Trigonal PtCuMg from first principles

This crystal was built from PtCuAl (P3m1; itself made from Cu by substitution) by replacing Al by Mg.

Method
PBEsol: plane-wave DFT (our DFT code), gave the structure
PET-MAD-S 1.6: machine-learned potential, relaxed for itself

Computing times, on virtual CPUs of a shared Intel Xeon (Granite Rapids) server
Method | k-points | One run
PBEsol (our DFT code) | 15×15×6 | 41 s on 1 CPU
r2SCAN (our DFT code) | 15×15×6 | 49 s on 1 CPU
PET-MAD-S 1.6 | n/a | under 1 s on 1 CPU
One run is the wall time to compute the 3-atom cell from scratch, at fixed geometry with those k-points, plus any analysis of its bands, orbitals and charges, which differs between methods.

The plasma energy is the unscreened one, from the bands' slopes on the Fermi surface, which was sampled on a fine grid of its own, and not on the k-mesh. It is not the plasmon's energy, which is shifted by transitions between bands. Among metals that have been measured, Drude fits to optical data mostly come within 10% of such values for simple and noble metals. They are up to about 40% lower for transition metals and their compounds, and lower still for strongly correlated ones. The mean over directions is a root mean square. Spin-orbit coupling can matter with Pt: in tests on metals with 5d elements, it lowered the plasma energy by 5% typically and 17% at most. The resistivity is only the part that phonons cause in a perfect, ordered crystal, by the Boltzmann equation with harmonic phonons and no thermal expansion. In tests, half of 39 compounds measured 1.2 to 2 times PBEsol's, in part from their defects. A third measured more, carbides often several times as much, and a few somewhat less. Spin-orbit coupling is left out, and can matter with Pt: in tests with Ta, W, Re, Ir and Pt, leaving it out put the resistivity 4 to 36% low. The mean over directions is the inverse of the mean conductivity, and is near a polycrystal's value.

Structure
The crystal is trigonal (P3m1). Its primitive cell in extended XYZ format, in Å:
3
Lattice="2.8188 0 0 -1.4094 2.4412 0 0 0 6.3804" pbc="T T T"
Mg 1.409 0.814 4.249
Cu 0 1.627 2.117
Pt 0 0 0.014

Stability
At 0 K, PBEsol finds no imaginary vibration in a supercell of 54 atoms.

Properties
Property | PBEsol | PET-MAD-S 1.6
Formation energy (eV/atom) | −0.178 | −0.216
Volume per atom (Å³) | 14.63 | 14.97
Resistivity from phonons at 300 K (mean over directions), in μΩ cm | 8.28 | n/a
Drude plasma energy (mean over directions), in eV | 6.69 | n/a

It has no band gap in PBEsol. Local-orbital PBE in the program CP2K has no result, as it failed a test of convergence.